Co8BN (P-42m)

This crystal was modelled from Co8CN (P-42m; itself made from Fe4N by substitution) by replacing C by Si, then replacing Si by B.

How was it computed?
Structure relaxed by PBEsol in the program VASP. Relaxed separately: the machine-learned potential PET-OMat-S.

Computing times, on virtual CPUs of a shared server
Method | k-points | One run
PBEsol (VASP) | 10×10×4 | 3.3 min on 8 CPUs
PET-OMat-S | n/a | under 1 s on 1 CPU
One run is the wall time to compute the 10-atom cell from scratch, at fixed geometry with those k-points, plus any analysis of its bands, orbitals and charges, which differs between methods.

The cell's proportions changed by 54% as it relaxed. A machine-learned potential finds that this structure, once disturbed, distorts and gains at least 311 meV per atom. The density of states is a broadened average over interpolated bands, and can be 20% or more from the value at the Fermi level itself. The spins were started parallel, and another order may lie lower.

What does the calculation predict?
Method | Formation energy (eV/atom) | Spin moment per atom (μB) | Volume per atom (Å³) | Density of states at E_F (states/eV per atom)
PBEsol | 0.366 | 0.84 | 10.23 | 1.03
PET-OMat-S | 0.370 | n/a | 10.64 | n/a

It has no band gap in PBEsol, and the states at the Fermi level are mainly Co d. Local-orbital LDA in the program CP2K has no result, as it didn't converge within the allowed steps.

What is known of its stability?
At 0 K, PET-OMat-S finds it unstable, with imaginary vibration at the zone centre (down to 121i cm⁻¹). In PBEsol it is unstable against its elements.

Where are the atoms?
The crystal is tetragonal (P-42m). Its primitive cell in JSON:
{"lattice_angstrom": [[3.8018, 0.0, 0.0], [0.0, 3.8018, 0.0], [0.0, 0.0, 7.0796]], "species": ["B", "N", "Co", "Co", "Co", "Co", "Co", "Co", "Co", "Co"], "fractional": [[0.0, 0.0, 0.5], [0.0, 0.0, 0.0], [0.7298, 0.2702, 0.1334], [0.2702, 0.7298, 0.1334], [0.7127, 0.7127, 0.3637], [0.2873, 0.2873, 0.3637], [0.7127, 0.2873, 0.6363], [0.2873, 0.7127, 0.6363], [0.7298, 0.7298, 0.8666], [0.2702, 0.2702, 0.8666]]}